Relaxed structures: Ta3Mo3C4Si2

The amount of V in Ta3Mo3C4Si2 was varied, by putting it in place of one Mo atom (3-fold site) in cells of 36 and 24 atoms. In each cell the atoms and the lattice relaxed.

V substituting for Mo (3-fold site) in Ta3Mo3C4Si2 (P-3m1), 11.1% V, relaxed in PBE (VASP):
{"group": "P31m", "cell": {"a": 5.41, "c": 17.664}, "sites": [["C", "1a", 0, 0, 0.0721], ["C", "1a", 0, 0, 0.4267], ["C", "2b", "1/3", "2/3", 0.0721], ["C", "2b", "1/3", "2/3", 0.4272], ["C", "3c", 0, 0.6631, 0.9264], ["C", "3c", 0, 0.6718, 0.5757], ["Mo", "2b", "1/3", "2/3", 0.6422], ["Mo", "3c", 0, 0.3378, 0.9993], ["Mo", "3c", 0, 0.666, 0.361], ["Si", "3c", 0, 0.3085, 0.7443], ["Si", "3c", 0, 0.3332, 0.2544], ["Ta", "1a", 0, 0, 0.8621], ["Ta", "2b", "1/3", "2/3", 0.8562], ["Ta", "3c", 0, 0.3353, 0.5017], ["Ta", "3c", 0, 0.6673, 0.1404], ["V", "1a", 0, 0, 0.6339]]}

V substituting for Mo (3-fold site) in Ta3Mo3C4Si2 (P-3m1), 16.7% V, relaxed in PBE (VASP):
24
Lattice="3.12 0 0 -1.56 2.702 0 0 0 35.3219" pbc="T T T"
Mo 0 0 0.027
C 1.56 0.901 1.312
Ta 0 1.801 2.523
Si 0 0 4.538
Mo 0 1.801 6.424
C 1.56 0.901 7.595
Ta 0 0 8.932
C 0 1.801 10.234
V 1.56 0.901 11.289
Si 0 0 13.101
Ta 1.56 0.901 15.106
C 0 1.801 16.317
Mo 0 0 17.6
C 1.56 0.901 18.888
Ta 0 1.801 20.101
Si 0 0 22.112
Mo 0 1.801 23.991
C 1.56 0.901 25.163
Ta 0 0 26.474
C 0 1.801 27.783
Mo 1.56 0.901 28.951
Si 0 0 30.836
Ta 1.56 0.901 32.846
C 0 1.801 34.06
